Trigonal Ba2Sr3Ta2Nb2O15 from first principles

This crystal was derived from Ba5Ta2Nb2O15 (P-3m1; itself made from Ba5Ta4O15 by substitution) by replacing 60% of the Ba by Sr in an ordered pattern.

How was it computed?
Structure relaxed by PBEsol in our DFT code. Also run on that structure: the hybrid HSE06@PBE (GPAW). Relaxed separately: the machine-learned potential SevenNet-l3i5+D3(BJ).

Computing times, on virtual CPUs of a shared Intel Xeon (Granite Rapids) server
Method | k-points | One run
PBEsol (our DFT code) | 4×4×2 | 28 s on 1 CPU
r2SCAN (our DFT code) | 4×4×2 | 82 s on 1 CPU
HSE06@PBE (GPAW) | 2×2×1 | not given
SevenNet-l3i5+D3(BJ) | n/a | 1.1 s on 1 CPU
One run is the wall time to compute the 24-atom cell from scratch, at fixed geometry with those k-points, plus any analysis of its bands, orbitals and charges, which differs between methods.

A machine-learned potential finds that this structure, once disturbed, distorts and gains at least 5 meV per atom.

What does the calculation predict?
Method | Band gap (eV) | Formation energy (eV/atom) | Volume per atom (Å³) | Bulk modulus (GPa)
PBEsol | 3.14 | −3.065 | 13.53 | 130
HSE06@PBE | 4.98 | n/a | n/a | n/a
SevenNet-l3i5+D3(BJ) | n/a | −3.008 | 13.97 | 122

In PBEsol the gap is indirect; the valence edge is mainly O p; the conduction edge is mainly Ta d.

What is known of its stability?
At 0 K, PBEsol finds it unstable, with imaginary vibration at the zone centre (down to 124i cm⁻¹).

Where are the atoms?
Trigonal, P3m1 (No. 156), with a = 5.694 Å, c = 11.566 Å
O 3d (0.3364, 0.1682, 0.3906), 3d (0.3343, 0.1672, 0.8059), 3d (0.1683, 0.3366, 0.6113), 3d (0.5003, 0.0005, 0.0011), 3d (0.1675, 0.3349, 0.1958)
Nb 1a (0, 0, 0.6814), 1a (0, 0, 0.3188)
Sr 1b (1/3, 2/3, 0.7766), 1c (2/3, 1/3, 0.5615), 1c (2/3, 1/3, 0.2207)
Ba 1a (0, 0, 0.0002), 1b (1/3, 2/3, 0.4277)
Ta 1c (2/3, 1/3, 0.8941), 1b (1/3, 2/3, 0.1047)